Relaxed structures: KAg2

Films of KAg2 with (10-10) faces were cut to different thicknesses. Each has the bulk's composition, and bare surfaces. The in-plane lattice was held at the bulk's, and all atoms relaxed.

KAg2 (P63/mmc), relaxed in r2SCAN:
{"group": "P6_3/mmc", "cell": {"a": 5.81, "c": 9.888}, "sites": [["Ag", "2a", 0, 0, 0], ["Ag", "6h", 0.1649, 0.3299, 0.75], ["K", "4f", "1/3", "2/3", 0.0608]]}

KAg2 (P63/mmc), relaxed in PBEsol:
{"group": "P6_3/mmc", "cell": {"a": 5.743, "c": 9.728}, "sites": [["Ag", "2a", 0, 0, 0], ["Ag", "6h", 0.1652, 0.3304, 0.75], ["K", "4f", "1/3", "2/3", 0.0614]]}

The (10-10) surface of KAg2 (P63/mmc), 5.0 Å film, relaxed in r2SCAN:
12
Lattice="5.8098 0 0 0 9.8883 0 0 0 16.3158" pbc="T T F"
K 0 0.324 6.067
K 0 4.621 6.067
Ag 2.905 2.472 6.386
Ag 1.413 7.416 7.645
Ag 4.397 7.416 7.645
Ag 2.905 0 8.158
Ag 2.905 4.944 8.158
Ag 1.413 2.472 8.671
Ag 4.397 2.472 8.671
Ag 2.905 7.416 9.93
K 0 5.268 10.249
K 0 9.565 10.249

The (10-10) surface of KAg2 (P63/mmc), 5.0 Å film, relaxed in PBEsol:
12
Lattice="5.7436 0 0 0 9.7276 0 0 0 16.3158" pbc="T T F"
K 0 0.332 6.109
K 0 4.531 6.109
Ag 2.872 2.432 6.442
Ag 1.401 7.296 7.611
Ag 4.343 7.296 7.611
Ag 2.872 0 8.158
Ag 2.872 4.864 8.158
Ag 1.401 2.432 8.705
Ag 4.343 2.432 8.705
Ag 2.872 7.296 9.874
K 0 5.196 10.206
K 0 9.395 10.206

The (10-10) surface of KAg2 (P63/mmc), 9.9 Å film, relaxed in r2SCAN:
24
Lattice="5.8098 0 0 0 9.8883 0 0 0 21.2895" pbc="T T F"
K 0 0.377 5.968
K 0 4.567 5.968
Ag 2.905 2.472 6.62
Ag 1.444 7.416 7.473
Ag 4.365 7.416 7.473
Ag 2.905 0 7.998
Ag 2.905 4.944 7.998
Ag 1.439 2.472 8.943
Ag 4.371 2.472 8.943
K 0 5.502 9.791
K 0 9.331 9.791
Ag 2.905 7.416 9.866
Ag 0 2.472 11.423
K 2.905 0.557 11.499
K 2.905 4.387 11.499
Ag 1.466 7.416 12.347
Ag 4.344 7.416 12.347
Ag 0 0 13.292
Ag 0 4.944 13.292
Ag 1.46 2.472 13.817
Ag 4.349 2.472 13.817
Ag 0 7.416 14.67
K 2.905 5.321 15.321
K 2.905 9.511 15.321

The (10-10) surface of KAg2 (P63/mmc), 9.9 Å film, relaxed in PBEsol:
24
Lattice="5.7436 0 0 0 9.7276 0 0 0 21.2895" pbc="T T F"
K 0 0.373 6.039
K 0 4.49 6.039
Ag 2.872 2.432 6.654
Ag 1.432 7.296 7.499
Ag 4.312 7.296 7.499
Ag 2.872 4.866 8.032
Ag 2.872 9.725 8.032
Ag 1.419 2.432 8.952
Ag 4.325 2.432 8.952
K 0 5.423 9.808
K 0 9.168 9.808
Ag 2.872 7.296 9.879
Ag 0 2.432 11.41
K 2.872 0.559 11.482
K 2.872 4.304 11.482
Ag 1.453 7.296 12.337
Ag 4.291 7.296 12.337
Ag 0 0.002 13.257
Ag 0 4.861 13.257
Ag 1.44 2.432 13.79
Ag 4.303 2.432 13.79
Ag 0 7.296 14.636
K 2.872 5.237 15.251
K 2.872 9.354 15.251

The (10-10) surface of KAg2 (P63/mmc), 14.9 Å film, relaxed in r2SCAN:
36
Lattice="5.8098 0 0 0 9.8883 0 0 0 26.2631" pbc="T T F"
K 0 0.37 5.925
K 0 4.574 5.925
Ag 2.905 2.472 6.596
Ag 1.453 7.416 7.444
Ag 4.357 7.416 7.444
Ag 2.905 4.947 7.966
Ag 2.905 9.885 7.966
Ag 1.43 2.472 8.923
Ag 4.38 2.472 8.923
K 0 5.497 9.728
K 0 9.336 9.728
Ag 2.905 7.416 9.856
K 2.905 0.603 11.43
K 2.905 4.341 11.43
Ag 0 2.472 11.469
Ag 1.423 7.416 12.313
Ag 4.387 7.416 12.313
Ag 0 0 13.132
Ag 0 4.944 13.132
Ag 1.423 2.472 13.95
Ag 4.387 2.472 13.95
K 2.905 5.547 14.833
Ag 0 7.416 14.795
K 2.905 9.285 14.833
Ag 2.905 2.472 16.407
K 0 0.552 16.535
K 0 4.392 16.535
Ag 1.43 7.416 17.34
Ag 4.38 7.416 17.34
Ag 2.905 0.003 18.297
Ag 2.905 4.941 18.297
Ag 1.453 2.472 18.82
Ag 4.357 2.472 18.82
Ag 2.905 7.416 19.668
K 0 5.315 20.338
K 0 9.518 20.338

The (10-10) surface of KAg2 (P63/mmc), 14.9 Å film, relaxed in PBEsol:
36
Lattice="5.7436 0 0 0 9.7276 0 0 0 26.2631" pbc="T T F"
K 0 0.367 6.034
K 0 4.497 6.034
Ag 2.872 2.432 6.67
Ag 1.437 7.296 7.502
Ag 4.307 7.296 7.502
Ag 2.872 4.871 8.034
Ag 2.872 9.72 8.034
Ag 1.412 2.432 8.97
Ag 4.331 2.432 8.97
K 0 5.417 9.778
K 0 9.174 9.778
Ag 2.872 7.296 9.891
K 2.872 0.598 11.448
K 2.872 4.266 11.448
Ag 0 2.432 11.482
Ag 1.413 7.296 12.329
Ag 4.331 7.296 12.329
Ag 0 0 13.132
Ag 0 4.864 13.132
Ag 1.413 2.432 13.934
Ag 4.331 2.432 13.934
K 2.872 5.462 14.815
Ag 0 7.296 14.781
K 2.872 9.129 14.815
Ag 2.872 2.432 16.372
K 0 0.553 16.485
K 0 4.31 16.485
Ag 1.412 7.296 17.293
Ag 4.331 7.296 17.293
Ag 2.872 0.007 18.229
Ag 2.872 4.856 18.229
Ag 1.437 2.432 18.761
Ag 4.307 2.432 18.761
Ag 2.872 7.296 19.593
K 0 5.231 20.229
K 0 9.361 20.229
